Relaxed structures: CaPd4Ga6

In CaPd4Ga6, a fraction x of the Pd atoms was replaced by Ni. Every composition used one cell of 11 atoms with 4 of these sites, and the atoms and the lattice relaxed.

CaPd4Ga6 (P-6m2), relaxed in r2SCAN (our DFT code):
{"group": "P-6m2", "cell": {"a": 7.392, "c": 3.952}, "sites": [["Ca", "1a", 0, 0, 0], ["Ga", "3j", 0.5329, 0.0658, 0], ["Ga", "3k", 0.1964, 0.3928, 0.5], ["Pd", "1c", "1/3", "2/3", 0], ["Pd", "3k", 0.4065, 0.2033, 0.5]]}

CaPd4Ga6 (P-6m2), relaxed in PBEsol (our DFT code):
{"group": "P-6m2", "cell": {"a": 7.366, "c": 3.92}, "sites": [["Ca", "1a", 0, 0, 0], ["Ga", "3j", 0.5328, 0.0655, 0], ["Ga", "3k", 0.1956, 0.3912, 0.5], ["Pd", "1c", "1/3", "2/3", 0], ["Pd", "3k", 0.4071, 0.2036, 0.5]]}

CaPd4Ga6 (P-6m2), relaxed in OFR2 (VASP):
{"group": "P-6m2", "cell": {"a": 7.365, "c": 3.911}, "sites": [["Ca", "1a", 0, 0, 0], ["Ga", "3j", 0.5325, 0.065, 0], ["Ga", "3k", 0.1955, 0.391, 0.5], ["Pd", "1c", "1/3", "2/3", 0], ["Pd", "3k", 0.4068, 0.2034, 0.5]]}

CaPd4Ga6 (P-6m2), relaxed in HSE06 (our DFT code):
{"group": "P-6m2", "cell": {"a": 7.42, "c": 3.957}, "sites": [["Ca", "1a", 0, 0, 0], ["Ga", "3j", 0.5332, 0.0664, 0], ["Ga", "3k", 0.1971, 0.3942, 0.5], ["Pd", "1c", "1/3", "2/3", 0], ["Pd", "3k", 0.4062, 0.2031, 0.5]]}

CaPd4Ga6 (P-6m2), relaxed in HISS (our DFT code):
{"group": "P-6m2", "cell": {"a": 7.393, "c": 3.948}, "sites": [["Ca", "1a", 0, 0, 0], ["Ga", "3j", 0.5335, 0.0671, 0], ["Ga", "3k", 0.1982, 0.3964, 0.5], ["Pd", "1c", "1/3", "2/3", 0], ["Pd", "3k", 0.4057, 0.2029, 0.5]]}

CaNiPd3Ga6 (P-6m2), relaxed in PBEsol (our DFT code):
{"group": "P-6m2", "cell": {"a": 7.267, "c": 3.865}, "sites": [["Ca", "1a", 0, 0, 0], ["Ga", "3j", 0.5262, 0.0525, 0], ["Ga", "3k", 0.2027, 0.4053, 0.5], ["Ni", "1c", "1/3", "2/3", 0], ["Pd", "3k", 0.4059, 0.2029, 0.5]]}

CaNiPd3Ga6 (P-6m2), relaxed in HSE06 (our DFT code):
{"group": "P-6m2", "cell": {"a": 7.328, "c": 3.889}, "sites": [["Ca", "1a", 0, 0, 0], ["Ga", "3j", 0.5267, 0.0533, 0], ["Ga", "3k", 0.204, 0.408, 0.5], ["Ni", "1c", "1/3", "2/3", 0], ["Pd", "3k", 0.4047, 0.2024, 0.5]]}

CaNi2Pd2Ga6 (Amm2), relaxed in PBEsol (our DFT code):
{"group": "Amm2", "cell": {"a": 3.879, "b": 7.125, "c": 12.384}, "sites": [["Ca", "2a", 0, 0, 0.998], ["Ga", "2a", 0, 0, 0.525], ["Ga", "2b", 0.5, 0, 0.2032], ["Ga", "4d", 0, 0.1949, 0.7429], ["Ga", "4e", 0.5, 0.2052, 0.3955], ["Ni", "2a", 0, 0, 0.3314], ["Ni", "2b", 0.5, 0, 0.7925], ["Pd", "4e", 0.5, 0.1943, 0.6031]]}

CaNi2Pd2Ga6 (Amm2), relaxed in OFR2 (VASP):
{"group": "Amm2", "cell": {"a": 3.872, "b": 7.114, "c": 12.366}, "sites": [["Ca", "2a", 0, 0, 0.9985], ["Ga", "2a", 0, 0, 0.5241], ["Ga", "2b", 0.5, 0, 0.2033], ["Ga", "4d", 0, 0.1946, 0.7436], ["Ga", "4e", 0.5, 0.2052, 0.3952], ["Ni", "2a", 0, 0, 0.331], ["Ni", "2b", 0.5, 0, 0.7927], ["Pd", "4e", 0.5, 0.1942, 0.6031]]}

CaNi2Pd2Ga6 (Amm2), relaxed in HSE06 (our DFT code):
{"group": "Amm2", "cell": {"a": 3.903, "b": 7.176, "c": 12.486}, "sites": [["Ca", "2a", 0, 0, 0.9979], ["Ga", "2a", 0, 0, 0.5253], ["Ga", "2b", 0.5, 0, 0.2041], ["Ga", "4d", 0, 0.1945, 0.7431], ["Ga", "4e", 0.5, 0.2029, 0.3948], ["Ni", "2a", 0, 0, 0.3316], ["Ni", "2b", 0.5, 0, 0.7928], ["Pd", "4e", 0.5, 0.1951, 0.6029]]}

CaNi2Pd2Ga6 (Amm2), relaxed in HISS (our DFT code):
{"group": "Amm2", "cell": {"a": 3.886, "b": 7.14, "c": 12.438}, "sites": [["Ca", "2a", 0, 0, 0.9978], ["Ga", "2a", 0, 0, 0.5248], ["Ga", "2b", 0.5, 0, 0.2049], ["Ga", "4d", 0, 0.1936, 0.7438], ["Ga", "4e", 0.5, 0.2013, 0.394], ["Ni", "2a", 0, 0, 0.3312], ["Ni", "2b", 0.5, 0, 0.7935], ["Pd", "4e", 0.5, 0.1954, 0.6028]]}

CaNi3PdGa6 (Amm2), relaxed in PBEsol (our DFT code):
{"group": "Amm2", "cell": {"a": 3.884, "b": 6.992, "c": 12.175}, "sites": [["Ca", "2a", 0, 0, 0.002], ["Ga", "2a", 0, 0, 0.5347], ["Ga", "2b", 0.5, 0, 0.1975], ["Ga", "4d", 0, 0.2142, 0.7255], ["Ga", "4e", 0.5, 0.1955, 0.4055], ["Ni", "2a", 0, 0, 0.3349], ["Ni", "4e", 0.5, 0.1847, 0.604], ["Pd", "2b", 0.5, 0, 0.7941]]}

CaNi3PdGa6 (Amm2), relaxed in HSE06 (our DFT code):
{"group": "Amm2", "cell": {"a": 3.92, "b": 7.033, "c": 12.241}, "sites": [["Ca", "2a", 0, 0, 0.002], ["Ga", "2a", 0, 0, 0.535], ["Ga", "2b", 0.5, 0, 0.1992], ["Ga", "4d", 0, 0.2139, 0.7249], ["Ga", "4e", 0.5, 0.1936, 0.405], ["Ni", "2a", 0, 0, 0.3348], ["Ni", "4e", 0.5, 0.1846, 0.6041], ["Pd", "2b", 0.5, 0, 0.7946]]}

CaNi4Ga6 (P-6m2), relaxed in PBEsol (our DFT code):
{"group": "P-6m2", "cell": {"a": 6.892, "c": 3.88}, "sites": [["Ca", "1a", 0, 0, 0], ["Ga", "3j", 0.5337, 0.0674, 0], ["Ga", "3k", 0.1971, 0.3941, 0.5], ["Ni", "1c", "1/3", "2/3", 0], ["Ni", "3k", 0.4233, 0.2116, 0.5]]}

CaNi4Ga6 (P-6m2), relaxed in OFR2 (VASP):
{"group": "P-6m2", "cell": {"a": 6.869, "c": 3.88}, "sites": [["Ca", "1a", 0, 0, 0], ["Ga", "3j", 0.5339, 0.0679, 0], ["Ga", "3k", 0.1976, 0.3951, 0.5], ["Ni", "1c", "1/3", "2/3", 0], ["Ni", "3k", 0.4233, 0.2116, 0.5]]}

CaNi4Ga6 (P-6m2), relaxed in HSE06 (our DFT code):
{"group": "P-6m2", "cell": {"a": 6.91, "c": 3.933}, "sites": [["Ca", "1a", 0, 0, 0], ["Ga", "3j", 0.5343, 0.0686, 0], ["Ga", "3k", 0.1987, 0.3973, 0.5], ["Ni", "1c", "1/3", "2/3", 0], ["Ni", "3k", 0.4242, 0.2121, 0.5]]}

CaNi4Ga6 (P-6m2), relaxed in HISS (our DFT code):
{"group": "P-6m2", "cell": {"a": 6.867, "c": 3.915}, "sites": [["Ca", "1a", 0, 0, 0], ["Ga", "3j", 0.5346, 0.0691, 0], ["Ga", "3k", 0.1996, 0.3992, 0.5], ["Ni", "1c", "1/3", "2/3", 0], ["Ni", "3k", 0.4235, 0.2117, 0.5]]}
